Ba3Mn10O17 (R-3m)

The starting structure is that of Ba3Co10O17 (R-3m), with Co replaced by Mn.

VASP relaxed the atoms and the lattice in PBE+U, with PBE PAW potentials (O, Mn_pv, Ba_sv_GW), a 520 eV cutoff, Gaussian smearing of 0.05 eV, U = 3.9 eV on Mn d and 5×5×5 k-points along the computed cell's own vectors. r2SCAN was run once at that geometry, with no U, from the same starting spins. The spins are collinear and spin–orbit coupling is left out, so no moment has an orbital part. An atom's moment is the part within a sphere round it, so the atoms' moments needn't add up to the cell's. In a test, such moments on V to Ni lay typically 0.2 to 0.4 μB from measured ordered moments. In a test, a search of spin orders like the one below ended with antiparallel spins for three in four known antiferromagnets, and with parallel ones for seven in eight ferromagnets.

Computing times, on virtual CPUs of a shared server
Method | k-points | Work | Runs | Total CPU time
PBE+U (VASP) | 5×5×5 | 1 cell of 30 atoms, relaxed | 6 | 28 h
r2SCAN (VASP) | 5×5×5 | 1 cell of 30 atoms, fixed geometry | 1 | 5.6 h
A total includes any relaxation, mostly from another method's geometry, and further runs for band edges, spin states, other properties or references, whose cells and meshes can differ.

A machine-learned potential finds that the relaxed structure, once disturbed, distorts and gains about 17 meV per atom or more. In a metal, r2SCAN tends to overstate moments. The PBE+U formation energy is against the pure elements, each relaxed by the same method but with no U on Mn. It includes the fitted corrections of Wang et al. (2021) that the Materials Project uses: −0.687 eV for each O and −1.668 eV for each Mn. In a test on known compounds, such values lay typically 0.05 eV per atom from measured enthalpies, and over 0.18 in one case of ten. It doesn't show whether the crystal is stable against other compounds.

Property | Method and value
Net spin moment of the 30-atom cell | PBE+U gives 42.00 μB, r2SCAN gives 42.00 μB
Formation energy | PBE+U gives −2.221 eV/atom
Volume | PBE+U gives 13.19 Å³ per atom

In PBE+U the state given has parallel spins, and no gap or one of under 0.1 eV. Its spins started with sizes of 5 μB on Mn. The crystal was first relaxed from a start with parallel spins, and two other patterns of signs were then tried at that geometry. The first state is the one given. The nearest other had antiparallel spins that don't cancel, with a net moment of 6.50 μB for this cell, and lay 14 meV per atom of Mn above it. An order that wasn't tried may lie lower. The relaxation kept the symmetry of the atoms and their starting spins. Any distortions of under 0.02 Å were then averaged out.

The crystal is trigonal, R-3m (No. 166, hexagonal axes), with a = 5.954 Å, c = 38.682 Å. These and the sites are of the conventional cell, and the computed one has 30 atoms.

Element | Site | Position | Spin moment in PBE+U (μB) | Spin moment in r2SCAN (μB)
O | 18h | 0.1545, 0.3090, 0.1941 | −0.07 | 0.01
O | 6c | 0, 0, 0.1362 | 0.01 | 0.10
O | 18h | 0.3529, 0.1764, 0.0645 | −0.04 | 0.05
O | 9e | 0, 1/2, 0 | −0.06 | 0.01
Mn | 9d | 0, 1/2, 1/2 | 3.79 | 3.62
Mn | 6c | 0, 0, 0.2338 | 4.42 | 4.27
Mn | 6c | 0, 0, 0.3053 | 4.06 | 3.87
Mn | 6c | 0, 0, 0.0858 | 4.31 | 4.15
Mn | 3b | 0, 0, 1/2 | 4.42 | 4.28
Ba | 6c | 0, 0, 0.3906 | 0.00 | 0.00
Ba | 3a | 0, 0, 0 | 0.01 | 0.01